Relaxed structures: GeSiC

The amount of Ga in GeSiC was varied, by putting it in place of one Si atom in cells of 36, 24 and 12 atoms. In each cell the atoms and the lattice relaxed.

Ga substituting for Si in GeSiC (C2/m), 8.33% Ga, relaxed in PBE (GPAW):
36
Lattice="-5.7705 -5.0851 0.076 5.7705 -5.0851 -0.076 -4.3147 0 9.0793" pbc="T T T"
Ge -1.135 -5.078 0.448
Ge -1.135 -1.702 0.448
Ge -1.175 -8.475 0.453
C -1.506 -6.765 1.628
Si 2.34 -5.128 1.626
C 4.265 -5.1 1.552
C -1.361 -3.39 1.594
Si -3.43 -6.737 1.702
Ga -3.396 -3.39 1.666
Si 1.315 -3.39 2.832
C -0.699 -6.765 2.934
Si 1.216 -6.786 2.876
C -0.601 -3.39 2.911
C -6.469 -5.1 3.01
Si -4.555 -5.079 2.952
Ge -1.006 -8.475 4.103
Ge -1.003 -5.065 4.092
Ge -1.003 -1.716 4.092
Ge -3.32 -8.475 5.01
Ge -3.337 -5.079 5.002
Ge -3.337 -1.701 5.002
C 2.113 -5.091 6.077
C -3.657 -6.774 6.152
Si 0.173 -5.088 6.196
C -3.66 -3.39 6.17
Si -5.598 -6.777 6.272
Si -5.59 -3.39 6.269
C -2.823 -6.789 7.435
Si -0.884 -6.79 7.359
Si -6.655 -5.076 7.435
Si -0.887 -3.39 7.364
C -8.594 -5.077 7.511
C -2.821 -3.39 7.456
Ge -3.161 -8.475 8.593
Ge -3.144 -5.106 8.602
Ge -3.144 -1.675 8.602

Ga substituting for Si in GeSiC (C2/m), 12.5% Ga, relaxed in PBE (GPAW):
24
Lattice="2.1717 -3.3659 -4.5636 2.1717 3.3659 -4.5636 9.4128 -3.3659 4.3952" pbc="T T T"
C 9.455 -1.683 -6.285
C 3.63 -0.013 -6.202
Si 5.554 -0.026 -6.223
Ge 3.29 -1.683 -5.028
Ge 3.324 1.683 -5.029
Ge 6.822 -3.356 -4.179
Ge 6.822 -0.01 -4.179
C 12.237 -3.366 -3.11
Si 10.305 -3.375 -3.012
C 6.602 -1.683 -3.026
Ga 4.553 -1.683 -2.949
Si 4.52 1.683 -2.936
Si 9.215 -5.049 -1.822
Si 9.297 -1.683 -1.802
C 7.378 -1.683 -1.719
Si 3.382 0.026 -1.659
C 1.458 0.013 -1.638
Ge 6.973 -3.348 -0.559
Ge 6.973 -0.018 -0.559
Ge 10.382 -5.049 0.272
Ge 10.426 -1.683 0.305
C 10.065 -3.366 1.453
Si 8.134 -3.357 1.552
C 4.279 -1.683 1.55

Ga substituting for Si in GeSiC (C2/m), 25% Ga, relaxed in PBE (GPAW) (doubtful):
12
Lattice="-3.6416 1.6536 -4.5297 -5.8487 -1.6512 0.1041 -2.2072 3.301 4.6311" pbc="T T T"
C -5.043 1.659 -2.891
Ga -7.092 1.651 -2.83
C -4.298 1.639 -1.572
Si -8.237 -0.014 -1.457
Ge -4.698 0.019 -0.389
Ge -4.689 3.285 -0.388
Ge -6.998 -0.006 0.581
Ge -7.024 3.311 0.579
Si -3.487 3.304 1.731
C -7.393 1.645 1.76
Si -4.644 1.664 3.043
C -6.581 1.663 3.067

Ga substituting for Si in GeSiC (C2/m), 25% Ga, relaxed in r2SCAN (VASP):
12
Lattice="-3.6075 1.6431 -4.4924 -5.7904 -1.6414 0.1002 -2.1826 3.2804 4.5899" pbc="T T T"
C -5.019 1.649 -2.873
Ga -7.026 1.643 -2.807
C -4.255 1.631 -1.55
Si -8.15 -0.002 -1.462
Ge -4.649 0.017 -0.376
Ge -4.647 3.266 -0.379
Ge -6.928 -0.008 0.563
Ge -6.951 3.29 0.566
C -7.32 1.634 1.732
Si -3.454 3.282 1.715
C -6.501 1.649 3.048
Si -4.582 1.642 3.009
